Crystal record: Ba2MgHgAs4 (I-4m2)

Ba2MgHgAs4 was built from Ba2MgZnAs4 (I-4m2) by replacing Zn by Hg.

Structure relaxed by r2SCAN in the program VASP. Relaxed separately: PBEsol (Quantum ESPRESSO) and the machine-learned potential PET-MAD-S 1.6.

Computing times, on virtual CPUs of a shared Intel Xeon server
Method | k-points | One run
r2SCAN (VASP) | 7×7×7 | not given
PBEsol (Quantum ESPRESSO) | 7×7×7 | 2.5 min on 8 CPUs
LAK (VASP) | 7×7×7 | not given
mBEEF (VASP) | 7×7×7 | not given
HSE06 (VASP) | 4×4×4 | not given
PET-MAD-S 1.6 | n/a | under 1 s on 1 CPU
One run is the wall time to compute the 8-atom cell from scratch, at fixed geometry with those k-points, plus any analysis of its bands, orbitals and charges, which differs between methods. Semilocal runs correct the energies, forces and stresses of HSE06 (VASP) for a coarse k-mesh, and a single run's time leaves them out.

A machine-learned potential finds that this structure, once disturbed, distorts and gains at least 66 meV per atom.

The crystal is tetragonal (I-4m2). Its primitive cell in POSCAR format:
Ba2MgHgAs4
1.0
0 -4.2478 0
-4.2478 0 0
2.1239 -2.1239 -11.9633
Mg Hg As Ba
1 1 4 2
Direct
0.25 0.25 0.5
0.75 0.75 0.5
0.3216 0.6784 0.3569
0.6784 0.3216 0.6431
0.5003 0.9997 0.9994
0.9997 0.5003 0.0006
0.1092 0.8908 0.7815
0.8908 0.1092 0.2185

Property | Method and value
Formation energy (eV/atom) | r2SCAN gives −0.817, PBEsol gives −0.697, PET-MAD-S 1.6 gives −0.830
Volume per atom (Å³) | r2SCAN gives 26.98, PBEsol gives 26.01, PET-MAD-S 1.6 gives 26.96

It has no band gap in r2SCAN.

At 0 K, PET-MAD-S 1.6 finds it unstable, with imaginary vibration at the zone centre (down to 225i cm⁻¹).